Orthorhombic Pb2Hg3SeTe4 from first principles

This crystal was modelled from Cd2Hg3SeTe4 (Imm2; itself made from HgTe by substitution) by replacing Cd by Pb.

Method
We optimised the atoms and lattice with plane-wave r2SCAN in VASP, keeping the symmetry. For comparison we relaxed it with PBEsol (VASP) and the machine-learned potential PET-MAD-S 1.6.

Computing times, on virtual CPUs of a shared server
Method | k-points | One run
r2SCAN (VASP) | 5×5×5 | 4.8 min on 12 CPUs
PBEsol (VASP) | 5×5×5 | 5.1 min on 1 CPU
PET-MAD-S 1.6 | n/a | under 1 s on 1 CPU
One run is the wall time to compute the 10-atom cell from scratch, at fixed geometry with those k-points, plus any analysis of its bands, orbitals and charges, which differs between methods.

The cell's proportions changed by 38% as it relaxed. Spin-orbit coupling is left out of the properties listed below, though the crystal holds Hg, Pb and Te. In PBEsol, the conduction edge lies off the points of symmetry and was only roughly located, which at times puts the electron mass 10% or more off. In PBEsol, the valence edge lies off the points of symmetry and was only roughly located, which at times puts the hole mass 10% or more off.

Properties
Property | r2SCAN | PBEsol | PET-MAD-S 1.6
Band gap (eV) | 0.81 | 0.42 | n/a
Formation energy (eV/atom) | −0.246 | −0.143 | −0.275
Volume per atom (Å³) | 36.93 | 34.93 | 37.28
Harmonic-mean electron mass (m_e) | n/a | 0.148 | n/a
Harmonic-mean hole mass (m_e) | n/a | 0.74 | n/a

In r2SCAN the gap is indirect; the valence edge is mainly Te p and Se p. Local-orbital PBE in the program SIESTA has no result, as its relaxation didn't settle in 14 steps.

Stability
At 0 K, PET-MAD-S 1.6 finds almost no stiffness against one strain.

Structure
data_Pb2Hg3SeTe4
_symmetry_space_group_name_H-M 'Imm2'
_symmetry_Int_Tables_number 44
_cell_length_a 4.583
_cell_length_b 27.396
_cell_length_c 5.882
_cell_angle_alpha 90
_cell_angle_beta 90
_cell_angle_gamma 90
loop_
_atom_site_label
_atom_site_fract_x
_atom_site_fract_y
_atom_site_fract_z
Se1 0 0.5 0.2367
Pb1 0 0.1922 0.0582
Te1 0 0.0866 0.231
Te2 0 0.3186 0.2157
Hg1 0 0 0.9744
Hg2 0 0.414 0.0146